Relaxed structures: SrSn2Ge2

The outermost plane of Sn on both faces of a (11-20) film of SrSn2Ge2 was replaced by Al, In or Pb. The film has 20 atoms in its cell. They relaxed, at the in-plane lattice that an earlier step gave it.

A (11-20) film of SrSn2Ge2, about 10 Å thick (on the ordered crystal's own axes), relaxed in PBEsol:
20
Lattice="6.8443 0 0 0 8.2893 0 0 0 20.1692" pbc="T T F"
Ge 1.75 1.446 6.425
Ge 5.094 6.843 6.425
Sn 4.514 1.258 6.565
Sr 0 4.145 6.649
Sn 2.33 7.031 6.565
Sn 2.364 2.732 8.808
Sn 4.481 5.557 8.808
Sr 0 0 8.937
Ge 5.091 2.737 8.931
Ge 1.753 5.553 8.931
Ge 1.753 1.408 11.238
Sr 0 4.145 11.232
Ge 5.091 6.881 11.238
Sn 4.481 1.412 11.361
Sn 2.364 6.877 11.361
Sr 0 0 13.521
Sn 2.33 2.886 13.604
Sn 4.514 5.403 13.604
Ge 5.094 2.699 13.745
Ge 1.75 5.591 13.745

A (11-20) film of SrSn2Ge2, about 10 Å thick (on the ordered crystal's own axes), relaxed in r2SCAN:
20
Lattice="6.8443 0 0 0 8.2893 0 0 0 20.1692" pbc="T T F"
Ge 1.812 1.475 6.332
Ge 5.032 6.814 6.332
Sn 4.556 1.235 6.509
Sn 2.288 7.054 6.509
Sr 0 4.145 6.57
Sn 2.356 2.723 8.771
Sn 4.488 5.566 8.771
Sr 0 0 8.935
Ge 5.062 2.728 8.916
Ge 1.783 5.561 8.916
Sr 0 4.145 11.234
Ge 1.783 1.417 11.253
Ge 5.062 6.873 11.253
Sn 4.488 1.422 11.398
Sn 2.356 6.868 11.398
Sr 0 0 13.599
Sn 2.288 2.909 13.66
Sn 4.556 5.38 13.66
Ge 5.032 2.67 13.837
Ge 1.812 5.62 13.837

A (11-20) film of SrSn2Ge2, about 10 Å thick (on the ordered crystal's own axes), with Al for the outermost Sn, relaxed in PBEsol:
20
Lattice="6.8443 0 0 0 8.2893 0 0 0 20.321" pbc="T T F"
Ge 1.829 1.332 6.605
Ge 5.016 6.957 6.605
Sr 0 4.145 6.829
Al 4.262 1.071 7.143
Al 2.583 7.219 7.143
Sr 0 0 9.006
Sn 2.371 2.732 8.952
Ge 5.091 2.731 8.95
Ge 1.753 5.559 8.95
Sn 4.474 5.557 8.952
Sr 0 4.145 11.315
Ge 1.753 1.414 11.371
Sn 4.474 1.413 11.369
Sn 2.371 6.877 11.369
Ge 5.091 6.875 11.371
Al 2.583 3.074 13.178
Al 4.262 5.215 13.178
Sr 0 0 13.492
Ge 5.016 2.812 13.716
Ge 1.829 5.477 13.716

A (11-20) film of SrSn2Ge2, about 10 Å thick (on the ordered crystal's own axes), with Al for the outermost Sn, relaxed in r2SCAN:
20
Lattice="6.8443 0 0 0 8.2893 0 0 0 20.321" pbc="T T F"
Ge 1.841 1.326 6.564
Ge 5.003 6.963 6.564
Sr 0 4.145 6.774
Al 4.255 1.067 7.102
Al 2.589 7.222 7.102
Sn 2.368 2.724 8.923
Ge 5.064 2.716 8.926
Ge 1.78 5.573 8.926
Sn 4.477 5.565 8.923
Sr 0 0 9.013
Sr 0 4.145 11.308
Ge 1.78 1.428 11.395
Sn 4.477 1.421 11.398
Sn 2.368 6.869 11.398
Ge 5.064 6.861 11.395
Al 2.589 3.078 13.219
Al 4.255 5.212 13.219
Sr 0 0 13.546
Ge 5.003 2.818 13.757
Ge 1.841 5.471 13.757

A (11-20) film of SrSn2Ge2, about 10 Å thick (on the ordered crystal's own axes), with In for the outermost Sn, relaxed in PBEsol:
20
Lattice="6.8443 0 0 0 8.2893 0 0 0 20.321" pbc="T T F"
Ge 1.751 1.483 6.491
Ge 5.094 6.807 6.491
In 4.428 1.172 6.806
Sr 0 4.145 6.795
In 2.416 7.117 6.806
Sn 2.365 2.724 8.915
Sn 4.479 5.565 8.915
Sr 0 0 8.968
Ge 5.083 2.783 9.015
Ge 1.761 5.507 9.015
Ge 1.761 1.362 11.306
Ge 5.083 6.927 11.306
Sn 4.479 1.421 11.406
Sr 0 4.145 11.353
Sn 2.365 6.869 11.406
Sr 0 0 13.526
In 2.416 2.972 13.514
In 4.428 5.317 13.514
Ge 5.094 2.662 13.829
Ge 1.751 5.627 13.829

A (11-20) film of SrSn2Ge2, about 10 Å thick (on the ordered crystal's own axes), with In for the outermost Sn, relaxed in r2SCAN:
20
Lattice="6.8443 0 0 0 8.2893 0 0 0 20.321" pbc="T T F"
Ge 1.774 1.492 6.44
Ge 5.07 6.797 6.44
In 4.446 1.174 6.731
Sr 0 4.145 6.724
In 2.398 7.116 6.731
Sn 2.359 2.717 8.886
Sn 4.485 5.572 8.886
Sr 0 0 8.971
Ge 5.055 2.774 8.994
Ge 1.789 5.516 8.994
Ge 1.789 1.371 11.326
Ge 5.055 6.918 11.326
Sn 4.485 1.428 11.435
Sr 0 4.145 11.35
Sn 2.359 6.862 11.435
Sr 0 0 13.597
In 2.398 2.971 13.59
In 4.446 5.318 13.59
Ge 5.07 2.653 13.881
Ge 1.774 5.637 13.881

A (11-20) film of SrSn2Ge2, about 10 Å thick (on the ordered crystal's own axes), with Pb for the outermost Sn, relaxed in PBEsol:
20
Lattice="6.8443 0 0 0 8.2893 0 0 0 20.321" pbc="T T F"
Pb 4.542 1.294 6.486
Pb 2.302 6.996 6.486
Ge 1.629 1.475 6.551
Ge 5.215 6.815 6.551
Sr 0 4.145 6.767
Sn 2.353 2.726 8.894
Sn 4.491 5.564 8.894
Sr 0 0 9.029
Ge 5.079 2.757 9.022
Ge 1.765 5.532 9.022
Ge 1.765 1.387 11.299
Sr 0 4.145 11.292
Ge 5.079 6.902 11.299
Sn 4.491 1.419 11.427
Sn 2.353 6.871 11.427
Sr 0 0 13.554
Ge 5.215 2.67 13.77
Pb 2.302 2.851 13.835
Pb 4.542 5.438 13.835
Ge 1.629 5.619 13.77

A (11-20) film of SrSn2Ge2, about 10 Å thick (on the ordered crystal's own axes), with Pb for the outermost Sn, relaxed in r2SCAN:
20
Lattice="6.8443 0 0 0 8.2893 0 0 0 20.321" pbc="T T F"
Pb 4.593 1.274 6.414
Pb 2.252 7.015 6.414
Ge 1.696 1.515 6.495
Ge 5.148 6.775 6.495
Sr 0 4.145 6.706
Sn 2.346 2.711 8.883
Sn 4.498 5.578 8.883
Sr 0 0 8.998
Ge 5.055 2.764 9.015
Ge 1.79 5.526 9.015
Ge 1.79 1.381 11.306
Sr 0 4.145 11.323
Ge 5.055 6.908 11.306
Sn 4.498 1.433 11.438
Sn 2.346 6.856 11.438
Sr 0 0 13.615
Ge 5.148 2.63 13.826
Ge 1.696 5.659 13.826
Pb 2.252 2.871 13.907
Pb 4.593 5.419 13.907
